Relaxed structures: Co3S4

One point defect at a time was put into Co3S4: S vacancy; N interstitial. The perfect cell has 28 atoms. Its lattice was held, and the atoms relaxed.

Co3S4 (I41/amd), relaxed in PBE (VASP):
{"group": "I4_1/amd", "origin": 2, "cell": {"a": 6.569, "c": 9.29}, "sites": [["Co", "4a", 0, 0.25, 0.875], ["Co", "8d", 0, 0, 0.5], ["S", "16h", 0, 0.0139, 0.2577]]}

A neutral S vacancy in Co3S4 (I41/amd), 28-atom cell, spin-polarized, relaxed in PBE (VASP):
27
Lattice="4.6448 -4.6448 0 4.6448 4.6448 0 0 0 9.2896" pbc="T T T"
Co 4.64 -0.005 -0.001
Co 3.46 3.46 1.023
S 8.214 1.059 1.119
S 5.704 3.569 1.119
Co 1.181 1.181 1.169
S 5.892 -1.199 1.279
S 3.446 1.247 1.279
Co 6.92 2.276 2.296
S 1.318 1.318 3.415
S 3.45 -1.195 3.516
Co 5.586 -1.133 3.486
Co 3.512 0.941 3.486
S 5.741 1.096 3.595
Co 0.035 0.035 4.638
Co 3.517 -1.128 5.732
S 5.786 -1.049 5.716
S 3.596 1.141 5.716
Co 5.842 1.197 5.849
S 3.443 -3.373 5.906
S 1.272 -1.202 5.906
Co 2.318 2.318 6.945
S 3.417 -1.228 8.053
Co 8.137 1.111 8.138
S 5.882 1.237 8.1
S 3.532 3.532 8.143
Co 5.756 3.492 8.138
S 1.109 1.109 8.227

A neutral N interstitial in Co3S4 (I41/amd), 28-atom cell, relaxed in PBE (VASP):
29
Lattice="4.6448 -4.6448 0 4.6448 4.6448 0 0 0 9.2896" pbc="T T T"
S 3.546 -3.546 1.083
S 1.096 -1.096 1.11
Co 5.798 -3.485 1.204
S 5.856 -1.211 1.208
Co 8.13 -1.153 1.204
S 3.413 1.231 1.228
Co 2.334 -2.334 2.324
S 1.223 1.208 3.413
S 3.437 3.422 3.413
Co 5.86 -1.216 3.509
S 3.64 -1.105 3.455
S 5.75 1.005 3.455
Co 3.484 1.16 3.489
Co 0.071 -0.071 4.792
S 1.553 -1.553 5.335
Co 3.652 -1.196 5.719
Co 5.84 0.993 5.719
S 3.582 1.063 5.726
S 5.851 -1.206 5.758
S 3.425 -3.425 5.898
N 0.699 -0.699 6.377
Co 2.387 2.258 7.018
S 3.351 -1.184 7.995
S 5.829 1.294 7.995
Co 3.455 -3.455 8.124
Co 1.017 -1.017 8.183
S 5.703 -3.445 8.292
S 8.09 -1.058 8.292
Co 4.629 0.016 9.255
